Relaxed structures: C22H10Cl4N2

Hydrostatic pressure was applied to C22H10Cl4N2. The atoms and the lattice relaxed at each pressure.

C22H10Cl4N2 (P-1), relaxed in r2SCAN+D3(BJ):
{"group": "P-1", "cell": {"a": 7.199, "b": 8.603, "c": 8.775, "alpha": 65.42, "beta": 70.28, "gamma": 75.01}, "sites": [["C", "2i", 0.0129, 0.9265, 0.6731], ["C", "2i", 0.0702, 0.9021, 0.3936], ["C", "2i", 0.0837, 0.8279, 0.5662], ["C", "2i", 0.167, 0.6525, 0.6331], ["C", "2i", 0.3281, 0.3813, 0.1521], ["C", "2i", 0.3296, 0.3359, 0.3207], ["C", "2i", 0.4158, 0.1687, 0.4125], ["C", "2i", 0.4164, 0.1182, 0.5856], ["C", "2i", 0.4168, 0.2637, 0.0643], ["C", "2i", 0.4983, 0.9523, 0.675], ["C", "2i", 0.4986, 0.8984, 0.8513], ["Cl", "2i", 0.0284, 0.8345, 0.8828], ["Cl", "2i", 0.1571, 0.7792, 0.2671], ["H", "2i", 0.26, 0.5082, 0.0829], ["H", "2i", 0.2644, 0.4254, 0.3885], ["H", "2i", 0.3521, 0.2101, 0.6511], ["H", "2i", 0.4149, 0.304, 0.9303], ["H", "2i", 0.4278, 0.9888, 0.9175], ["N", "2i", 0.2337, 0.5093, 0.6877]]}

C22H10Cl4N2 (P-1), relaxed in HSE06+D3(BJ):
{"group": "P-1", "cell": {"a": 7.273, "b": 8.642, "c": 8.804, "alpha": 65.06, "beta": 70.28, "gamma": 74.29}, "sites": [["C", "2i", 0.0131, 0.9258, 0.6725], ["C", "2i", 0.0698, 0.9025, 0.3944], ["C", "2i", 0.0832, 0.8282, 0.5662], ["C", "2i", 0.1666, 0.6518, 0.6336], ["C", "2i", 0.3277, 0.3814, 0.152], ["C", "2i", 0.3293, 0.336, 0.3197], ["C", "2i", 0.4157, 0.1685, 0.4121], ["C", "2i", 0.4157, 0.2634, 0.0654], ["C", "2i", 0.4169, 0.1182, 0.5843], ["C", "2i", 0.4989, 0.9523, 0.6742], ["C", "2i", 0.4998, 0.8983, 0.8501], ["Cl", "2i", 0.0289, 0.8335, 0.8812], ["Cl", "2i", 0.1563, 0.7807, 0.2686], ["H", "2i", 0.26, 0.5087, 0.0823], ["H", "2i", 0.2645, 0.4259, 0.3865], ["H", "2i", 0.3533, 0.2104, 0.6489], ["H", "2i", 0.4135, 0.304, 0.9316], ["H", "2i", 0.4297, 0.9889, 0.9156], ["N", "2i", 0.2329, 0.5088, 0.6876]]}

C22H10Cl4N2 (P-1), at 1 GPa, relaxed in r2SCAN+D3(BJ):
{"group": "P-1", "cell": {"a": 6.978, "b": 8.374, "c": 8.568, "alpha": 66.31, "beta": 70.84, "gamma": 76.47}, "sites": [["C", "2i", 0.0114, 0.9275, 0.6766], ["C", "2i", 0.0716, 0.8993, 0.3921], ["C", "2i", 0.0841, 0.8259, 0.5679], ["C", "2i", 0.1676, 0.6485, 0.6362], ["C", "2i", 0.3243, 0.3868, 0.1512], ["C", "2i", 0.3261, 0.3399, 0.3232], ["C", "2i", 0.414, 0.1184, 0.5904], ["C", "2i", 0.4148, 0.171, 0.4137], ["C", "2i", 0.417, 0.2696, 0.0586], ["C", "2i", 0.4956, 0.8939, 0.8582], ["C", "2i", 0.4969, 0.95, 0.6785], ["Cl", "2i", 0.024, 0.8369, 0.8905], ["Cl", "2i", 0.159, 0.7721, 0.2645], ["H", "2i", 0.2526, 0.5143, 0.0831], ["H", "2i", 0.2582, 0.4286, 0.3952], ["H", "2i", 0.3477, 0.2101, 0.6597], ["H", "2i", 0.4153, 0.3115, 0.9219], ["H", "2i", 0.4209, 0.9841, 0.9277], ["N", "2i", 0.2346, 0.5035, 0.6919]]}

C22H10Cl4N2 (P-1), at 1 GPa, relaxed in rVV10:
{"group": "P-1", "cell": {"a": 6.99, "b": 8.437, "c": 8.594, "alpha": 65.7, "beta": 70.17, "gamma": 75.43}, "sites": [["C", "2i", 0.0136, 0.9253, 0.6772], ["C", "2i", 0.0701, 0.8997, 0.3913], ["C", "2i", 0.0852, 0.8238, 0.5677], ["C", "2i", 0.1705, 0.6449, 0.6353], ["C", "2i", 0.3211, 0.3911, 0.1485], ["C", "2i", 0.3249, 0.3436, 0.3212], ["C", "2i", 0.4128, 0.2728, 0.0559], ["C", "2i", 0.4145, 0.173, 0.4125], ["C", "2i", 0.4152, 0.1196, 0.5901], ["C", "2i", 0.4983, 0.9494, 0.6794], ["C", "2i", 0.4986, 0.8925, 0.8599], ["Cl", "2i", 0.0276, 0.8318, 0.8934], ["Cl", "2i", 0.156, 0.7725, 0.2619], ["H", "2i", 0.2484, 0.52, 0.0798], ["H", "2i", 0.2582, 0.4336, 0.3928], ["H", "2i", 0.3498, 0.2125, 0.6592], ["H", "2i", 0.4099, 0.3152, 0.9186], ["H", "2i", 0.4241, 0.9835, 0.9295], ["N", "2i", 0.2397, 0.4985, 0.6902]]}

C22H10Cl4N2 (P-1), at 1 GPa, relaxed in HSE06+D3(BJ):
{"group": "P-1", "cell": {"a": 7.016, "b": 8.408, "c": 8.592, "alpha": 65.84, "beta": 70.72, "gamma": 75.7}, "sites": [["C", "2i", 0.0123, 0.9263, 0.676], ["C", "2i", 0.0704, 0.8997, 0.3928], ["C", "2i", 0.0834, 0.8258, 0.5678], ["C", "2i", 0.167, 0.647, 0.6363], ["C", "2i", 0.3247, 0.387, 0.1494], ["C", "2i", 0.3271, 0.3406, 0.3203], ["C", "2i", 0.4152, 0.1192, 0.5883], ["C", "2i", 0.4154, 0.1711, 0.4123], ["C", "2i", 0.416, 0.2686, 0.0586], ["C", "2i", 0.4971, 0.895, 0.8572], ["C", "2i", 0.4976, 0.9506, 0.6777], ["Cl", "2i", 0.0257, 0.8348, 0.8891], ["Cl", "2i", 0.1561, 0.7738, 0.2657], ["H", "2i", 0.2541, 0.5153, 0.08], ["H", "2i", 0.2605, 0.4306, 0.3906], ["H", "2i", 0.3496, 0.2118, 0.656], ["H", "2i", 0.4139, 0.3103, 0.9222], ["H", "2i", 0.4235, 0.986, 0.9255], ["N", "2i", 0.2337, 0.502, 0.6913]]}

C22H10Cl4N2 (P-1), at 2 GPa, relaxed in r2SCAN+D3(BJ):
{"group": "P-1", "cell": {"a": 6.834, "b": 8.26, "c": 8.462, "alpha": 66.45, "beta": 70.63, "gamma": 77.04}, "sites": [["C", "2i", 0.0116, 0.9272, 0.6786], ["C", "2i", 0.0704, 0.8977, 0.3915], ["C", "2i", 0.0835, 0.8241, 0.5689], ["C", "2i", 0.167, 0.6451, 0.6377], ["C", "2i", 0.3233, 0.3897, 0.1485], ["C", "2i", 0.3264, 0.343, 0.322], ["C", "2i", 0.4146, 0.1199, 0.5916], ["C", "2i", 0.4158, 0.1729, 0.4129], ["C", "2i", 0.4172, 0.2715, 0.0544], ["C", "2i", 0.4945, 0.8932, 0.8619], ["C", "2i", 0.4965, 0.9497, 0.6802], ["Cl", "2i", 0.0228, 0.8363, 0.895], ["Cl", "2i", 0.1547, 0.7679, 0.2638], ["H", "2i", 0.2497, 0.5177, 0.0802], ["H", "2i", 0.2583, 0.4323, 0.3955], ["H", "2i", 0.3484, 0.2126, 0.6619], ["H", "2i", 0.4154, 0.3136, 0.9163], ["H", "2i", 0.4179, 0.9842, 0.9323], ["N", "2i", 0.2343, 0.4988, 0.694]]}

C22H10Cl4N2 (P-1), at 2 GPa, relaxed in rVV10:
{"group": "P-1", "cell": {"a": 6.849, "b": 8.343, "c": 8.498, "alpha": 65.87, "beta": 69.85, "gamma": 75.85}, "sites": [["C", "2i", 0.0135, 0.9254, 0.679], ["C", "2i", 0.0688, 0.8981, 0.391], ["C", "2i", 0.0845, 0.8223, 0.5688], ["C", "2i", 0.17, 0.6423, 0.6367], ["C", "2i", 0.3205, 0.3933, 0.1463], ["C", "2i", 0.3256, 0.3462, 0.3203], ["C", "2i", 0.4135, 0.2742, 0.0523], ["C", "2i", 0.4156, 0.1745, 0.4119], ["C", "2i", 0.4158, 0.121, 0.5912], ["C", "2i", 0.4971, 0.892, 0.8632], ["C", "2i", 0.4978, 0.9492, 0.6809], ["Cl", "2i", 0.0256, 0.8321, 0.8975], ["Cl", "2i", 0.1515, 0.7682, 0.262], ["H", "2i", 0.2461, 0.5226, 0.0776], ["H", "2i", 0.2587, 0.4367, 0.3933], ["H", "2i", 0.3506, 0.2148, 0.6612], ["H", "2i", 0.4106, 0.3167, 0.9137], ["H", "2i", 0.4207, 0.9839, 0.9337], ["N", "2i", 0.2402, 0.4949, 0.6918]]}

C22H10Cl4N2 (P-1), at 2 GPa, relaxed in HSE06+D3(BJ):
{"group": "P-1", "cell": {"a": 6.86, "b": 8.277, "c": 8.476, "alpha": 66.04, "beta": 70.53, "gamma": 76.45}, "sites": [["C", "2i", 0.0125, 0.9262, 0.678], ["C", "2i", 0.0693, 0.8981, 0.392], ["C", "2i", 0.083, 0.824, 0.5688], ["C", "2i", 0.1667, 0.6436, 0.6377], ["C", "2i", 0.3236, 0.3898, 0.1466], ["C", "2i", 0.3272, 0.3437, 0.3191], ["C", "2i", 0.4153, 0.1207, 0.5897], ["C", "2i", 0.4161, 0.1729, 0.4116], ["C", "2i", 0.4163, 0.2704, 0.0541], ["C", "2i", 0.4956, 0.8943, 0.8612], ["C", "2i", 0.497, 0.9503, 0.6796], ["Cl", "2i", 0.0246, 0.8345, 0.8938], ["Cl", "2i", 0.1522, 0.7695, 0.2647], ["H", "2i", 0.2511, 0.5186, 0.077], ["H", "2i", 0.2601, 0.4342, 0.391], ["H", "2i", 0.3496, 0.2143, 0.6586], ["H", "2i", 0.4144, 0.3123, 0.9161], ["H", "2i", 0.4198, 0.986, 0.9305], ["N", "2i", 0.234, 0.4973, 0.693]]}

C22H10Cl4N2 (P-1), at 4 GPa, relaxed in r2SCAN+D3(BJ):
{"group": "P-1", "cell": {"a": 6.635, "b": 8.153, "c": 8.332, "alpha": 66.37, "beta": 69.55, "gamma": 77.13}, "sites": [["C", "2i", 0.0122, 0.9269, 0.6811], ["C", "2i", 0.0672, 0.8955, 0.391], ["C", "2i", 0.0822, 0.8215, 0.5703], ["C", "2i", 0.1668, 0.6407, 0.6393], ["C", "2i", 0.3223, 0.3936, 0.1448], ["C", "2i", 0.3289, 0.3478, 0.3197], ["C", "2i", 0.417, 0.2735, 0.0489], ["C", "2i", 0.4173, 0.1228, 0.5925], ["C", "2i", 0.4183, 0.1757, 0.4114], ["C", "2i", 0.4937, 0.893, 0.8665], ["C", "2i", 0.4968, 0.9496, 0.6823], ["Cl", "2i", 0.0214, 0.8355, 0.9012], ["Cl", "2i", 0.144, 0.7615, 0.2644], ["H", "2i", 0.2461, 0.5223, 0.0762], ["H", "2i", 0.2619, 0.4384, 0.3948], ["H", "2i", 0.353, 0.2174, 0.6638], ["H", "2i", 0.4147, 0.9855, 0.9379], ["H", "2i", 0.4152, 0.3158, 0.9089], ["N", "2i", 0.2368, 0.4931, 0.6954]]}

C22H10Cl4N2 (P-1), at 4 GPa, relaxed in rVV10:
{"group": "P-1", "cell": {"a": 6.663, "b": 8.227, "c": 8.364, "alpha": 65.98, "beta": 68.92, "gamma": 76.23}, "sites": [["C", "2i", 0.0133, 0.9258, 0.6814], ["C", "2i", 0.0656, 0.8956, 0.3909], ["C", "2i", 0.0825, 0.8202, 0.5705], ["C", "2i", 0.1683, 0.6387, 0.639], ["C", "2i", 0.321, 0.3958, 0.1426], ["C", "2i", 0.3291, 0.3499, 0.318], ["C", "2i", 0.4152, 0.275, 0.0468], ["C", "2i", 0.4184, 0.1237, 0.5921], ["C", "2i", 0.4188, 0.1769, 0.4103], ["C", "2i", 0.4946, 0.8925, 0.8679], ["C", "2i", 0.4971, 0.9494, 0.683], ["Cl", "2i", 0.0224, 0.8327, 0.9037], ["Cl", "2i", 0.1394, 0.7607, 0.2641], ["H", "2i", 0.244, 0.5254, 0.0737], ["H", "2i", 0.2631, 0.4415, 0.3926], ["H", "2i", 0.3547, 0.2192, 0.6631], ["H", "2i", 0.4129, 0.3174, 0.9062], ["H", "2i", 0.4153, 0.9856, 0.9396], ["N", "2i", 0.2405, 0.4902, 0.6942]]}

C22H10Cl4N2 (P-1), at 4 GPa, relaxed in HSE06+D3(BJ):
{"group": "P-1", "cell": {"a": 6.639, "b": 8.162, "c": 8.337, "alpha": 66.07, "beta": 69.53, "gamma": 76.63}, "sites": [["C", "2i", 0.0129, 0.926, 0.6807], ["C", "2i", 0.0672, 0.8959, 0.3913], ["C", "2i", 0.0825, 0.8217, 0.5701], ["C", "2i", 0.1678, 0.6397, 0.6392], ["C", "2i", 0.3218, 0.394, 0.1435], ["C", "2i", 0.3282, 0.3483, 0.3179], ["C", "2i", 0.416, 0.2731, 0.0487], ["C", "2i", 0.4173, 0.1231, 0.5912], ["C", "2i", 0.4179, 0.1756, 0.4105], ["C", "2i", 0.4947, 0.8934, 0.8661], ["C", "2i", 0.4971, 0.9499, 0.6819], ["Cl", "2i", 0.0227, 0.8342, 0.9002], ["Cl", "2i", 0.1446, 0.7632, 0.2646], ["H", "2i", 0.2465, 0.5236, 0.0739], ["H", "2i", 0.2615, 0.4397, 0.3918], ["H", "2i", 0.3529, 0.2184, 0.6615], ["H", "2i", 0.4141, 0.3155, 0.9087], ["H", "2i", 0.4161, 0.9865, 0.9368], ["N", "2i", 0.2379, 0.4921, 0.6943]]}
